Cubic Ba2NbTiO6 from first principles

Ba2NbTiO6 was built from Ba2HfTiO6 (R3m; itself made from BaTiO3 by substitution) by replacing Hf by Nb.

We optimised the atoms and lattice with plane-wave PBE in VASP, keeping the symmetry. For comparison we relaxed it with the machine-learned potential MACE-MPA-0.

Computing times, on virtual CPUs of a shared server
Method | k-points | One run
PBE (VASP) | 6×6×6 | not given
MS2 (GPAW) | 6×6×6 | 12 min on 2 CPUs
MACE-MPA-0 | n/a | under 1 s on 1 CPU
One run is the wall time to compute the 10-atom cell from scratch, at fixed geometry with those k-points, plus any analysis of its bands, orbitals and charges, which differs between methods.

The density of states is a broadened average over interpolated bands, and can be 20% or more from the value at the Fermi level itself.

{"space_group": "Fm-3m (No. 225)", "abc_angstrom": [8.145, 8.145, 8.145], "angles": [90, 90, 90], "sites": [["O", "24e", 0, 0, 0.2503], ["Ti", "4b", 0, 0, 0.5], ["Ba", "8c", 0.25, 0.25, 0.25], ["Nb", "4a", 0, 0, 0]]}

Property | Method and value
Formation energy (eV/atom) | PBE gives −3.027, MACE-MPA-0 gives −3.088
Volume per atom (Å³) | PBE gives 13.51, MACE-MPA-0 gives 13.80
Bulk modulus (GPa) | MACE-MPA-0 gives 156
Density of states at E_F (states/eV per atom) | PBE gives 0.22

It has no band gap in PBE, and the states at the Fermi level are mainly Ti d and Nb d.

At 0 K, MACE-MPA-0 finds no imaginary vibration in a supercell of 80 atoms.